Relaxed structures: AgSn2As3

In AgSn2As3, one Sn atom in 12 (site 2 of 2) was replaced by Al or In. All runs used one cell of 36 atoms, in which the atoms and the lattice relaxed.

AgSn2As3 (Cc), relaxed in HSE06:
{"group": "Cc", "cell": {"a": 7.383, "b": 12.903, "c": 7.395, "beta": 108.92}, "sites": [["Ag", "4a", 0.4981, 0.4167, 0.4972], ["As", "4a", 0.1036, 0.0825, 0.3629], ["As", "4a", 0.1126, 0.25, 0.8703], ["As", "4a", 0.1236, 0.4197, 0.3671], ["Sn", "4a", 0.4727, 0.0824, 0.487], ["Sn", "4a", 0.495, 0.2492, 0.9883]]}

Al substituting for Sn (site 2 of 2) in AgSn2As3 (Cc), 1 in 12, relaxed in r2SCAN:
36
Lattice="1.293 -6.4387 6.9478 1.291 6.4261 6.9366 -9.7435 -0.0045 6.8812" pbc="T T T"
As -0.102 1.027 2.501
Ag -1.225 -1.045 3.499
As -1.125 -1.049 6.036
As -4.827 1.052 5.994
As -1.258 3.187 6.011
Sn -2.347 -3.187 6.805
Sn -6.217 -1.067 6.807
Al 1.156 -1.062 6.858
Ag -2.374 1.021 6.86
As 1.335 -1.048 9.352
As -2.49 1.011 9.409
As -2.439 -3.21 9.481
As -6.015 -1.063 9.462
As -6.148 3.222 9.499
As 1.2 3.242 9.527
As -2.341 5.385 9.465
Sn -3.754 -5.377 10.287
Sn -7.3 -3.219 10.332
Sn 0.115 -3.196 10.283
Sn -7.42 1.027 10.311
Sn -0.04 1.013 10.274
Sn -3.596 3.196 10.286
Ag -3.581 -1.09 10.389
As -3.706 -1.031 12.927
As 0.169 1.021 12.931
As -7.368 5.369 12.881
As -7.378 -3.12 12.99
As -7.292 0.925 12.955
As -3.616 3.181 12.957
Sn -8.454 3.163 13.731
Ag -8.415 -5.333 13.783
Sn -4.837 -3.222 13.768
Sn -1.252 -1.067 13.756
Ag -4.852 1.093 13.818
As -4.909 1.029 16.366
Ag -6.041 -1.083 17.284

Al substituting for Sn (site 2 of 2) in AgSn2As3 (Cc), 1 in 12, relaxed in PBEsol:
36
Lattice="1.2758 -6.3982 6.9146 1.2735 6.3853 6.9032 -9.7031 -0.0044 6.865" pbc="T T T"
As -0.121 0.981 2.478
Ag -1.224 -1.056 3.492
As -1.148 -1 6
As -4.782 1.054 5.978
As -1.271 3.156 5.987
Sn -2.346 -3.157 6.773
Sn -6.192 -1.049 6.785
Al 1.137 -1.044 6.822
Ag -2.375 1.039 6.848
As 1.343 -1.049 9.312
As -2.451 -3.181 9.443
As -5.967 -1.067 9.435
As -2.509 0.962 9.362
As -2.316 5.342 9.429
As -6.142 3.212 9.466
As 1.166 3.235 9.483
Sn -3.752 -5.355 10.243
Sn 0.1 -3.187 10.232
Sn -0.055 0.998 10.225
Sn -3.592 3.164 10.238
Sn -7.278 -3.21 10.289
Sn -7.396 1.009 10.273
Ag -3.576 -1.106 10.362
As -7.366 5.376 12.825
As -7.373 -3.109 12.943
As -3.727 -0.985 12.866
As -7.246 0.926 12.915
As 0.179 1.024 12.879
As -3.628 3.149 12.904
Ag -8.393 -5.282 13.747
Sn -4.833 -3.194 13.708
Sn -1.267 -1.05 13.692
Sn -8.43 3.155 13.677
Ag -4.845 1.106 13.775
As -4.929 0.98 16.288
Ag -6.034 -1.098 17.23

Al substituting for Sn (site 2 of 2) in AgSn2As3 (Cc), 1 in 12, relaxed in HSE06:
36
Lattice="1.309 -6.4487 6.9132 1.3009 6.4282 6.8958 -9.7439 -0.0033 6.8257" pbc="T T T"
As -0.088 1.048 2.5
Ag -1.227 -1.035 3.474
As -1.112 -1.079 6.018
As -4.839 1.037 5.954
As -1.238 3.192 5.975
Sn -6.217 -1.083 6.749
Sn -2.336 -3.21 6.757
Al 1.163 -1.08 6.816
Ag -2.369 1.006 6.801
As 1.335 -1.04 9.311
As -2.412 -3.22 9.43
As -6.024 -1.05 9.398
As -2.465 1.03 9.361
As -6.128 3.222 9.432
As -2.348 5.399 9.408
As 1.23 3.233 9.48
Sn -3.739 -5.373 10.219
Sn 0.139 -3.192 10.218
Sn -7.415 1.043 10.232
Sn -0.027 1.021 10.215
Sn -3.58 3.207 10.21
Sn -7.281 -3.21 10.253
Ag -3.576 -1.083 10.314
As -7.353 5.353 12.815
As -7.346 -3.12 12.904
As -3.678 -1.06 12.863
As -7.297 0.916 12.866
As 0.172 1.002 12.864
As -3.594 3.179 12.877
Sn -8.439 3.149 13.631
Ag -8.404 -5.338 13.68
Sn -4.812 -3.244 13.671
Sn -1.234 -1.09 13.671
Ag -4.851 1.077 13.722
As -4.875 1.046 16.28
Ag -6.032 -1.079 17.173

In substituting for Sn (site 2 of 2) in AgSn2As3 (Cc), 1 in 12, relaxed in r2SCAN:
36
Lattice="1.2804 -6.4496 6.9688 1.283 6.4566 6.9747 -9.8091 0.0012 6.9367" pbc="T T T"
As -0.114 1.048 2.541
Ag -1.218 -1.08 3.461
As -1.33 -1.025 6.001
As -4.852 1.042 6.027
As -1.273 3.206 6.083
Sn -2.439 -3.187 6.851
Sn -6.273 -1.057 6.853
In 1.11 -1.042 6.875
Ag 1.278 -5.354 6.963
Ag -2.425 1.074 6.957
As -2.486 -3.208 9.537
As -6.076 -1.047 9.514
As 1.318 -1.038 9.538
As -2.515 1.035 9.5
As -6.186 3.25 9.51
As -2.37 5.407 9.514
As 1.219 3.243 9.558
Sn -3.783 -5.395 10.334
Sn -7.472 1.073 10.347
Sn -3.643 3.226 10.345
Sn -7.328 -3.245 10.36
Sn 0.066 -3.199 10.373
Ag -3.636 -1.08 10.422
Sn -0.063 1.048 10.373
As -7.397 -3.226 13.011
As -3.745 -1.039 12.964
As -7.275 1.05 12.981
As 0.112 1.07 13.033
As -3.708 3.207 13.024
As -7.438 5.438 12.972
Sn -4.87 -3.237 13.799
Sn -1.296 -1.051 13.824
Sn -8.514 3.22 13.806
Ag -4.851 1.077 13.896
As -4.945 1.025 16.437
Ag -6.062 -1.082 17.398

In substituting for Sn (site 2 of 2) in AgSn2As3 (Cc), 1 in 12, relaxed in PBEsol:
36
Lattice="1.2545 -6.3953 6.9402 1.2553 6.3999 6.9443 -9.7854 0.0016 6.9406" pbc="T T T"
As -0.136 0.999 2.515
Ag -1.225 -1.088 3.461
As -1.353 -0.973 5.967
As -4.822 1.042 6.027
As -1.294 3.167 6.061
Sn -2.447 -3.146 6.83
Sn -6.265 -1.039 6.848
In 1.079 -1.021 6.846
Ag 1.252 -5.296 6.945
Ag -2.438 1.087 6.949
As -2.51 -3.17 9.509
As -6.048 -1.049 9.506
As 1.314 -1.039 9.498
As -2.547 0.983 9.456
As -6.197 3.233 9.495
As 1.172 3.227 9.518
As -2.362 5.352 9.49
Sn -3.8 -5.359 10.308
Sn -7.328 -3.229 10.342
Sn 0.037 -3.185 10.331
Sn -0.095 1.028 10.335
Sn -7.469 1.051 10.332
Sn -3.657 3.184 10.313
Ag -3.648 -1.091 10.408
As -3.787 -0.994 12.915
As -7.458 5.425 12.931
As -7.421 -3.205 12.989
As -7.253 1.041 12.966
As 0.101 1.069 12.992
As -3.736 3.166 12.985
Sn -4.895 -3.201 13.763
Sn -1.334 -1.034 13.776
Sn -8.518 3.201 13.778
Ag -4.866 1.088 13.873
As -4.992 0.975 16.378
Ag -6.085 -1.093 17.365

In substituting for Sn (site 2 of 2) in AgSn2As3 (Cc), 1 in 12, relaxed in HSE06:
36
Lattice="1.2746 -6.4568 6.9631 1.2766 6.4545 6.9605 -9.8226 -0.0029 6.9379" pbc="T T T"
As -0.113 1.056 2.546
Ag -1.225 -1.087 3.457
As -1.336 -1.042 6.01
As -4.88 1.035 6.022
As -1.269 3.215 6.073
Sn -6.287 -1.064 6.849
Ag 1.266 -5.35 6.949
Sn -2.446 -3.195 6.85
In 1.106 -1.051 6.863
Ag -2.441 1.077 6.942
As -2.487 -3.229 9.532
As -6.109 -1.051 9.506
As 1.295 -1.045 9.529
As -2.518 1.039 9.497
As -6.188 3.232 9.499
As 1.222 3.222 9.544
As -2.397 5.404 9.503
Sn -3.797 -5.401 10.327
Sn -7.489 1.073 10.339
Sn -3.649 3.222 10.332
Sn -7.335 -3.251 10.354
Sn 0.062 -3.205 10.363
Ag -3.656 -1.088 10.408
Sn -0.073 1.044 10.36
As -7.4 -3.226 12.997
As -3.75 -1.063 12.963
As -7.308 1.043 12.969
As 0.08 1.06 13.017
As -3.715 3.213 13.004
As -7.455 5.42 12.974
Sn -4.881 -3.25 13.79
Sn -1.307 -1.064 13.81
Sn -8.529 3.211 13.798
Ag -4.872 1.075 13.869
As -4.958 1.025 16.423
Ag -6.086 -1.094 17.381
